Relaxed structures: B7N5P2

The amount of Si in B7N5P2 was varied, by putting it in place of one B atom (site 5 of 7) in cells of 56 and 14 atoms. In each cell the atoms and the lattice relaxed.

B7N5P2 (R3m), relaxed in PBEsol (VASP):
{"group": "R3m", "cell": {"a": 2.717, "c": 48.15}, "sites": [["B", "3a", 0, 0, 0.145], ["B", "3a", 0, 0, 0.2901], ["B", "3a", 0, 0, 0.4184], ["B", "3a", 0, 0, 0.5807], ["B", "3a", 0, 0, 0.7091], ["B", "3a", 0, 0, 0.8541], ["B", "3a", 0, 0, 0.9996], ["N", "3a", 0, 0, 0.2577], ["N", "3a", 0, 0, 0.3862], ["N", "3a", 0, 0, 0.6768], ["N", "3a", 0, 0, 0.8217], ["N", "3a", 0, 0, 0.9673], ["P", "3a", 0, 0, 0.1038], ["P", "3a", 0, 0, 0.5395]]}

B7N5P2 (R3m), relaxed in LDA (our DFT code):
{"group": "R3m", "cell": {"a": 2.697, "c": 47.832}, "sites": [["B", "3a", 0, 0, 0.0004], ["B", "3a", 0, 0, 0.1459], ["B", "3a", 0, 0, 0.2909], ["B", "3a", 0, 0, 0.4192], ["B", "3a", 0, 0, 0.5817], ["B", "3a", 0, 0, 0.7098], ["B", "3a", 0, 0, 0.855], ["N", "3a", 0, 0, 0.0327], ["N", "3a", 0, 0, 0.1783], ["N", "3a", 0, 0, 0.3232], ["N", "3a", 0, 0, 0.6138], ["N", "3a", 0, 0, 0.7422], ["P", "3a", 0, 0, 0.4604], ["P", "3a", 0, 0, 0.8963]]}

B7N5P2 (R3m), relaxed in MS0 (VASP):
{"group": "R3m", "cell": {"a": 2.748, "c": 47.666}, "sites": [["B", "3a", 0, 0, 0.1448], ["B", "3a", 0, 0, 0.2897], ["B", "3a", 0, 0, 0.4196], ["B", "3a", 0, 0, 0.5799], ["B", "3a", 0, 0, 0.7095], ["B", "3a", 0, 0, 0.8549], ["B", "3a", 0, 0, 0.9996], ["N", "3a", 0, 0, 0.2571], ["N", "3a", 0, 0, 0.3867], ["N", "3a", 0, 0, 0.6769], ["N", "3a", 0, 0, 0.8219], ["N", "3a", 0, 0, 0.967], ["P", "3a", 0, 0, 0.1036], ["P", "3a", 0, 0, 0.5387]]}

B7N5P2 (R3m), relaxed in HSE12s (our DFT code):
{"group": "R3m", "cell": {"a": 2.724, "c": 47.582}, "sites": [["B", "3a", 0, 0, 0.1451], ["B", "3a", 0, 0, 0.2899], ["B", "3a", 0, 0, 0.419], ["B", "3a", 0, 0, 0.5803], ["B", "3a", 0, 0, 0.7093], ["B", "3a", 0, 0, 0.8546], ["B", "3a", 0, 0, 0.9996], ["N", "3a", 0, 0, 0.2574], ["N", "3a", 0, 0, 0.3864], ["N", "3a", 0, 0, 0.6768], ["N", "3a", 0, 0, 0.8219], ["N", "3a", 0, 0, 0.9671], ["P", "3a", 0, 0, 0.1035], ["P", "3a", 0, 0, 0.5389]]}

Si substituting for B (site 5 of 7) in B7N5P2 (R3m), 3.57% Si, relaxed in PBEsol (VASP):
{"group": "R3m", "cell": {"a": 5.383, "c": 49.337}, "sites": [["B", "3a", 0, 0, 0.1436], ["B", "3a", 0, 0, 0.2919], ["B", "3a", 0, 0, 0.4163], ["B", "3a", 0, 0, 0.5823], ["B", "3a", 0, 0, 0.7088], ["B", "3a", 0, 0, 0], ["B", "9b", 0.0004, 0.5002, 0.7086], ["B", "9b", 0.0008, 0.5004, 0.2915], ["B", "9b", 0.0058, 0.5029, 0.1423], ["B", "9b", 0.167, 0.3339, 0.3335], ["B", "9b", 0.1673, 0.3345, 0.7504], ["B", "9b", 0.1674, 0.3347, 0.9169], ["B", "9b", 0.1683, 0.3367, 0.1854], ["N", "3a", 0, 0, 0.2605], ["N", "3a", 0, 0, 0.3852], ["N", "3a", 0, 0, 0.6772], ["N", "3a", 0, 0, 0.8162], ["N", "3a", 0, 0, 0.9684], ["N", "9b", 0.0001, 0.5001, 0.8199], ["N", "9b", 0.0006, 0.5003, 0.6771], ["N", "9b", 0.0008, 0.5004, 0.2596], ["N", "9b", 0.1668, 0.3336, 0.719], ["N", "9b", 0.167, 0.334, 0.302], ["P", "3a", 0, 0, 0.1029], ["P", "3a", 0, 0, 0.5401], ["P", "9b", 0.0035, 0.5018, 0.1021], ["P", "9b", 0.1868, 0.3737, 0.8765], ["Si", "3a", 0, 0, 0.8523]]}

Si substituting for B (site 5 of 7) in B7N5P2 (R3m), 3.57% Si, relaxed in LDA (our DFT code):
{"group": "R3m", "cell": {"a": 5.344, "c": 49.007}, "sites": [["B", "3a", 0, 0, 0.1436], ["B", "3a", 0, 0, 0.2919], ["B", "3a", 0, 0, 0.4162], ["B", "3a", 0, 0, 0.5825], ["B", "3a", 0, 0, 0.7088], ["B", "3a", 0, 0, 0], ["B", "9b", 0.0003, 0.5002, 0.7086], ["B", "9b", 0.0008, 0.5004, 0.2916], ["B", "9b", 0.0057, 0.5028, 0.1423], ["B", "9b", 0.1669, 0.3339, 0.3335], ["B", "9b", 0.1672, 0.3344, 0.7503], ["B", "9b", 0.1673, 0.3346, 0.917], ["B", "9b", 0.1681, 0.3361, 0.1853], ["N", "3a", 0, 0, 0.2606], ["N", "3a", 0, 0, 0.3852], ["N", "3a", 0, 0, 0.6772], ["N", "3a", 0, 0, 0.8163], ["N", "3a", 0, 0, 0.9684], ["N", "9b", 0.0001, 0.5001, 0.8199], ["N", "9b", 0.0006, 0.5003, 0.6771], ["N", "9b", 0.0008, 0.5004, 0.2597], ["N", "9b", 0.1668, 0.3336, 0.719], ["N", "9b", 0.167, 0.334, 0.302], ["P", "3a", 0, 0, 0.1028], ["P", "3a", 0, 0, 0.5401], ["P", "9b", 0.0035, 0.5017, 0.1021], ["P", "9b", 0.1871, 0.3742, 0.8765], ["Si", "3a", 0, 0, 0.8523]]}

Si substituting for B (site 5 of 7) in B7N5P2 (R3m), 3.57% Si, relaxed in r2SCAN (our DFT code):
{"group": "R3m", "cell": {"a": 5.417, "c": 49.195}, "sites": [["B", "3a", 0, 0, 0.2911], ["B", "3a", 0, 0, 0.4179], ["B", "3a", 0, 0, 0.5831], ["B", "3a", 0, 0, 0.7083], ["B", "3a", 0, 0, 0.8566], ["B", "3a", 0, 0, 0], ["B", "9b", 0.0004, 0.5002, 0.4168], ["B", "9b", 0.0005, 0.5003, 0.9999], ["B", "9b", 0.0009, 0.5005, 0.5825], ["B", "9b", 0.0027, 0.5013, 0.1481], ["B", "9b", 0.1668, 0.3336, 0.6246], ["B", "9b", 0.1671, 0.3342, 0.0419], ["B", "9b", 0.1691, 0.3382, 0.1911], ["N", "3a", 0, 0, 0.0316], ["N", "3a", 0, 0, 0.1827], ["N", "3a", 0, 0, 0.3227], ["N", "3a", 0, 0, 0.6145], ["N", "3a", 0, 0, 0.7397], ["N", "9b", 0.0002, 0.5001, 0.1802], ["N", "9b", 0.0002, 0.5001, 0.6141], ["N", "9b", 0.0007, 0.5003, 0.0314], ["N", "9b", 0.1669, 0.3338, 0.6561], ["N", "9b", 0.1671, 0.3342, 0.0738], ["P", "3a", 0, 0, 0.4605], ["P", "3a", 0, 0, 0.8974], ["P", "9b", 0.0463, 0.5232, 0.4573], ["P", "9b", 0.1678, 0.3357, 0.2313], ["Si", "3a", 0, 0, 0.1466]]}

Si substituting for B (site 5 of 7) in B7N5P2 (R3m), 3.57% Si, relaxed in HSE12s (our DFT code):
{"group": "R3m", "cell": {"a": 5.371, "c": 48.969}, "sites": [["B", "3a", 0, 0, 0.2912], ["B", "3a", 0, 0, 0.4176], ["B", "3a", 0, 0, 0.5834], ["B", "3a", 0, 0, 0.7082], ["B", "3a", 0, 0, 0.8564], ["B", "3a", 0, 0, 0], ["B", "9b", 0.0005, 0.5002, 0.9998], ["B", "9b", 0.0009, 0.5004, 0.1482], ["B", "9b", 0.001, 0.5005, 0.5828], ["B", "9b", 0.1667, 0.3334, 0.7498], ["B", "9b", 0.1668, 0.3336, 0.6247], ["B", "9b", 0.1672, 0.3343, 0.0418], ["B", "9b", 0.1692, 0.3384, 0.191], ["N", "3a", 0, 0, 0.0316], ["N", "3a", 0, 0, 0.1828], ["N", "3a", 0, 0, 0.3227], ["N", "3a", 0, 0, 0.6146], ["N", "3a", 0, 0, 0.7396], ["N", "9b", 0.0001, 0.5001, 0.1803], ["N", "9b", 0.0002, 0.5001, 0.6143], ["N", "9b", 0.0006, 0.5003, 0.0313], ["N", "9b", 0.1669, 0.3338, 0.6562], ["N", "9b", 0.1672, 0.3343, 0.0737], ["P", "3a", 0, 0, 0.4607], ["P", "3a", 0, 0, 0.8974], ["P", "9b", 0.0475, 0.5238, 0.4571], ["P", "9b", 0.1679, 0.3358, 0.2314], ["Si", "3a", 0, 0, 0.1467]]}

Si substituting for B (site 5 of 7) in B7N5P2 (R3m), 14.3% Si, relaxed in PBEsol (VASP):
14
Lattice="-2.6255 0 0 1.3127 -2.2737 0 1.3127 0.7579 18.3379" pbc="T T T"
N 0 0 1.454
B 0 -1.516 1.977
N 0 -1.516 3.532
B -1.313 -0.758 4.038
P -1.313 -0.758 6.062
Si 0 0 8.488
N 0 0 10.593
B 0 -1.516 10.961
P 0 -1.516 13.102
B 1.313 -0.758 14.124
N 1.313 -0.758 15.652
B 0 0 16.172
N 0 0 17.72
B 0 -1.516 18.244

Si substituting for B (site 5 of 7) in B7N5P2 (R3m), 14.3% Si, relaxed in LDA (our DFT code):
14
Lattice="-2.6065 0 0 1.3033 -2.2573 0 1.3033 0.7524 18.2765" pbc="T T T"
N 0 0 1.434
B 0 -1.505 1.953
N 0 -1.505 3.496
B -1.303 -0.752 3.998
P -1.303 -0.752 6.01
Si 0 0 8.519
N 0 0 10.578
B 0 -1.505 10.955
P 0 -1.505 13.067
B 1.303 -0.752 14.085
N 1.303 -0.752 15.601
B 0 0 16.118
N 0 0 17.654
B 0 -1.505 18.174

Si substituting for B (site 5 of 7) in B7N5P2 (R3m), 14.3% Si, relaxed in r2SCAN (our DFT code):
14
Lattice="-2.6417 0 0 1.3209 -2.2878 0 1.3209 0.7626 18.5581" pbc="T T T"
N 0 0 1.405
B 0 -1.525 1.932
N 0 -1.525 3.481
B -1.321 -0.763 3.996
P -1.321 -0.763 6.018
Si 0 0 8.809
N 0 0 10.833
B 0 -1.525 11.251
P 0 -1.525 13.324
B 1.321 -0.763 14.292
N 1.321 -0.763 15.825
B 0 0 16.348
N 0 0 17.891
B 0 -1.525 18.42

Si substituting for B (site 5 of 7) in B7N5P2 (R3m), 14.3% Si, relaxed in MS0 (VASP):
14
Lattice="-2.6438 0 0 1.3219 -2.2896 0 1.3219 0.7632 18.306" pbc="T T T"
N 0 0 1.411
B 0 -1.526 1.935
N 0 -1.526 3.485
B -1.322 -0.763 4.001
P -1.322 -0.763 6.006
Si 0 0 8.644
N 0 0 10.64
B 0 -1.526 11.084
P 0 -1.526 13.112
B 1.322 -0.763 14.045
N 1.322 -0.763 15.584
B 0 0 16.103
N 0 0 17.648
B 0 -1.526 18.173

Si substituting for B (site 5 of 7) in B7N5P2 (R3m), 14.3% Si, relaxed in HSE06 (our DFT code):
14
Lattice="-2.6303 0 0 1.3151 -2.2779 0 1.3151 0.7593 18.3807" pbc="T T T"
N 0 0 1.413
B 0 -1.519 1.934
N 0 -1.519 3.482
B -1.315 -0.759 3.989
P -1.315 -0.759 6.012
Si 0 0 8.67
N 0 0 10.69
B 0 -1.519 11.105
P 0 -1.519 13.174
B 1.315 -0.759 14.144
N 1.315 -0.759 15.67
B 0 0 16.188
N 0 0 17.729
B 0 -1.519 18.252

Si substituting for B (site 5 of 7) in B7N5P2 (R3m), 14.3% Si, relaxed in HSE12s (our DFT code):
14
Lattice="-2.6219 0 0 1.3109 -2.2706 0 1.3109 0.7569 18.3376" pbc="T T T"
N 0 0 1.408
B 0 -1.514 1.928
N 0 -1.514 3.471
B -1.311 -0.757 3.976
P -1.311 -0.757 5.996
Si 0 0 8.653
N 0 0 10.663
B 0 -1.514 11.075
P 0 -1.514 13.145
B 1.311 -0.757 14.115
N 1.311 -0.757 15.636
B 0 0 16.152
N 0 0 17.688
B 0 -1.514 18.21
